Relaxed structures: PbSe

Sheets with different numbers of (010) layers were taken from layered PbSe, stacked as in the bulk. Each sheet stands free in vacuum, and its atoms and in-plane lattice relaxed.

A sheet of PbSe (Cmcm), 3 layers, relaxed in rev-vdW-DF2 (VASP):
12
Lattice="4.3132 0 0 0 4.4373 0 0 0 27.8939" pbc="T T F"
Pb 2.157 1.109 6.525
Se 0 3.328 6.543
Se 2.157 1.109 9.352
Pb 0 3.328 9.381
Pb 0 1.109 12.495
Se 2.157 3.328 12.555
Se 0 1.109 15.339
Pb 2.157 3.328 15.398
Pb 2.157 1.109 18.513
Se 0 3.328 18.542
Se 2.157 1.109 21.351
Pb 0 3.328 21.369
